Relaxed structures: Ta2NbIr

In Ta2NbIr, one Ir atom in 8 was replaced by Ag or Pt. All runs used one cell of 32 atoms, in which the atoms and the lattice relaxed.

Ta2NbIr (P42/mmc), relaxed in r2SCAN+D3(BJ):
{"group": "P4_2/mmc", "cell": {"a": 5.138, "c": 5.088}, "sites": [["Ir", "2c", 0, 0.5, 0], ["Nb", "2f", 0.5, 0.5, 0.25], ["Ta", "4j", 0, 0.2493, 0.5]]}

Ta2NbIr (P42/mmc), relaxed in HISS:
{"group": "P4_2/mmc", "cell": {"a": 5.143, "c": 5.083}, "sites": [["Ir", "2c", 0, 0.5, 0], ["Nb", "2f", 0.5, 0.5, 0.25], ["Ta", "4j", 0, 0.2493, 0.5]]}

Ta2NbIr (P42/mmc), relaxed in HSE06:
{"group": "P4_2/mmc", "cell": {"a": 5.151, "c": 5.095}, "sites": [["Ir", "2c", 0, 0.5, 0], ["Nb", "2f", 0.5, 0.5, 0.25], ["Ta", "4j", 0, 0.2495, 0.5]]}

Ag substituting for Ir in Ta2NbIr (P42/mmc), 1 in 8, relaxed in r2SCAN:
{"group": "Immm", "cell": {"a": 10.232, "b": 10.341, "c": 10.342}, "sites": [["Ag", "2c", 0, 0, 0.5], ["Ir", "2a", 0, 0, 0], ["Ir", "2b", 0, 0.5, 0.5], ["Ir", "2d", 0, 0.5, 0], ["Ir", "8k", 0.25, 0.25, 0.25], ["Nb", "8n", 0.1251, 0.2496, 0], ["Nb", "8n", 0.1259, 0.2537, 0.5], ["Ta", "8l", 0, 0.1254, 0.2461], ["Ta", "8l", 0, 0.3755, 0.2497], ["Ta", "8m", 0.2462, 0.5, 0.1262], ["Ta", "8m", 0.2497, 0.5, 0.3748]]}

Ag substituting for Ir in Ta2NbIr (P42/mmc), 1 in 8, relaxed in PBEsol:
{"group": "Immm", "cell": {"a": 10.172, "b": 10.279, "c": 10.279}, "sites": [["Ag", "2c", 0, 0, 0.5], ["Ir", "2a", 0, 0, 0], ["Ir", "2b", 0, 0.5, 0.5], ["Ir", "2d", 0, 0.5, 0], ["Ir", "8k", 0.25, 0.25, 0.25], ["Nb", "8n", 0.1251, 0.2496, 0], ["Nb", "8n", 0.1258, 0.2536, 0.5], ["Ta", "8l", 0, 0.1254, 0.2463], ["Ta", "8l", 0, 0.3755, 0.2496], ["Ta", "8m", 0.2463, 0.5, 0.1262], ["Ta", "8m", 0.2497, 0.5, 0.3747]]}

Ag substituting for Ir in Ta2NbIr (P42/mmc), 1 in 8, relaxed in r2SCAN+D3(BJ):
{"group": "Immm", "cell": {"a": 10.189, "b": 10.297, "c": 10.297}, "sites": [["Ag", "2d", 0, 0.5, 0], ["Ir", "2a", 0, 0, 0], ["Ir", "2b", 0, 0.5, 0.5], ["Ir", "2c", 0, 0, 0.5], ["Ir", "8k", 0.25, 0.25, 0.25], ["Nb", "8m", 0.1251, 0, 0.2496], ["Nb", "8m", 0.1258, 0.5, 0.2535], ["Ta", "8l", 0, 0.2464, 0.1254], ["Ta", "8l", 0, 0.2496, 0.3755], ["Ta", "8n", 0.2464, 0.1262, 0.5], ["Ta", "8n", 0.2497, 0.3748, 0.5]]}

Ag substituting for Ir in Ta2NbIr (P42/mmc), 1 in 8, relaxed in HISS:
{"group": "Immm", "cell": {"a": 10.183, "b": 10.308, "c": 10.31}, "sites": [["Ag", "2d", 0, 0.5, 0], ["Ir", "2a", 0, 0, 0], ["Ir", "2b", 0, 0.5, 0.5], ["Ir", "2c", 0, 0, 0.5], ["Ir", "8k", 0.25, 0.25, 0.25], ["Nb", "8m", 0.1254, 0, 0.2497], ["Nb", "8m", 0.1257, 0.5, 0.2547], ["Ta", "8l", 0, 0.2452, 0.1253], ["Ta", "8l", 0, 0.2496, 0.3754], ["Ta", "8n", 0.2455, 0.126, 0.5], ["Ta", "8n", 0.2499, 0.3747, 0.5]]}

Ag substituting for Ir in Ta2NbIr (P42/mmc), 1 in 8, relaxed in HSE06:
{"group": "Immm", "cell": {"a": 10.207, "b": 10.325, "c": 10.326}, "sites": [["Ag", "2d", 0, 0.5, 0], ["Ir", "2a", 0, 0, 0], ["Ir", "2b", 0, 0.5, 0.5], ["Ir", "2c", 0, 0, 0.5], ["Ir", "8k", 0.25, 0.25, 0.25], ["Nb", "8m", 0.1253, 0, 0.2495], ["Nb", "8m", 0.1258, 0.5, 0.2544], ["Ta", "8l", 0, 0.2455, 0.1254], ["Ta", "8l", 0, 0.2496, 0.3754], ["Ta", "8n", 0.2457, 0.126, 0.5], ["Ta", "8n", 0.2497, 0.3747, 0.5]]}

Pt substituting for Ir in Ta2NbIr (P42/mmc), 1 in 8, relaxed in r2SCAN:
{"group": "Immm", "cell": {"a": 10.223, "b": 10.326, "c": 10.327}, "sites": [["Ir", "2a", 0, 0, 0], ["Ir", "2b", 0, 0.5, 0.5], ["Ir", "2d", 0, 0.5, 0], ["Ir", "8k", 0.25, 0.25, 0.25], ["Nb", "8n", 0.1251, 0.2501, 0], ["Nb", "8n", 0.1252, 0.2518, 0.5], ["Pt", "2c", 0, 0, 0.5], ["Ta", "8l", 0, 0.1249, 0.2482], ["Ta", "8l", 0, 0.3753, 0.2501], ["Ta", "8m", 0.2483, 0.5, 0.1256], ["Ta", "8m", 0.2499, 0, 0.1254]]}

Pt substituting for Ir in Ta2NbIr (P42/mmc), 1 in 8, relaxed in PBEsol:
{"group": "Immm", "cell": {"a": 10.164, "b": 10.265, "c": 10.266}, "sites": [["Ir", "2a", 0, 0, 0], ["Ir", "2b", 0, 0.5, 0.5], ["Ir", "2c", 0, 0, 0.5], ["Ir", "8k", 0.25, 0.25, 0.25], ["Nb", "8m", 0.1251, 0, 0.25], ["Nb", "8m", 0.1252, 0.5, 0.2517], ["Pt", "2d", 0, 0.5, 0], ["Ta", "8l", 0, 0.2484, 0.1249], ["Ta", "8l", 0, 0.2501, 0.3753], ["Ta", "8n", 0.2484, 0.1256, 0.5], ["Ta", "8n", 0.2499, 0.1254, 0]]}

Pt substituting for Ir in Ta2NbIr (P42/mmc), 1 in 8, relaxed in r2SCAN+D3(BJ):
{"group": "Immm", "cell": {"a": 10.18, "b": 10.283, "c": 10.283}, "sites": [["Ir", "2a", 0, 0, 0], ["Ir", "2b", 0, 0.5, 0.5], ["Ir", "2d", 0, 0.5, 0], ["Ir", "8k", 0.25, 0.25, 0.25], ["Nb", "8n", 0.1251, 0.25, 0], ["Nb", "8n", 0.1252, 0.2517, 0.5], ["Pt", "2c", 0, 0, 0.5], ["Ta", "8l", 0, 0.1248, 0.2483], ["Ta", "8l", 0, 0.3753, 0.2501], ["Ta", "8m", 0.2484, 0.5, 0.1256], ["Ta", "8m", 0.2499, 0, 0.1254]]}

Pt substituting for Ir in Ta2NbIr (P42/mmc), 1 in 8, relaxed in HISS:
{"group": "Immm", "cell": {"a": 10.173, "b": 10.29, "c": 10.291}, "sites": [["Ir", "2a", 0, 0, 0], ["Ir", "2b", 0, 0.5, 0.5], ["Ir", "2d", 0, 0.5, 0], ["Ir", "8k", 0.25, 0.25, 0.25], ["Nb", "8n", 0.1251, 0.2521, 0.5], ["Nb", "8n", 0.1253, 0.25, 0], ["Pt", "2c", 0, 0, 0.5], ["Ta", "8l", 0, 0.1248, 0.2479], ["Ta", "8l", 0, 0.3752, 0.2499], ["Ta", "8m", 0.248, 0.5, 0.1255], ["Ta", "8m", 0.2499, 0, 0.1255]]}

Pt substituting for Ir in Ta2NbIr (P42/mmc), 1 in 8, relaxed in HSE06:
{"group": "Immm", "cell": {"a": 10.196, "b": 10.309, "c": 10.309}, "sites": [["Ir", "2a", 0, 0, 0], ["Ir", "2b", 0, 0.5, 0.5], ["Ir", "2d", 0, 0.5, 0], ["Ir", "8k", 0.25, 0.25, 0.25], ["Nb", "8n", 0.1252, 0.2521, 0.5], ["Nb", "8n", 0.1252, 0.25, 0], ["Pt", "2c", 0, 0, 0.5], ["Ta", "8l", 0, 0.1249, 0.248], ["Ta", "8l", 0, 0.3752, 0.25], ["Ta", "8m", 0.2481, 0.5, 0.1255], ["Ta", "8m", 0.25, 0, 0.1254]]}
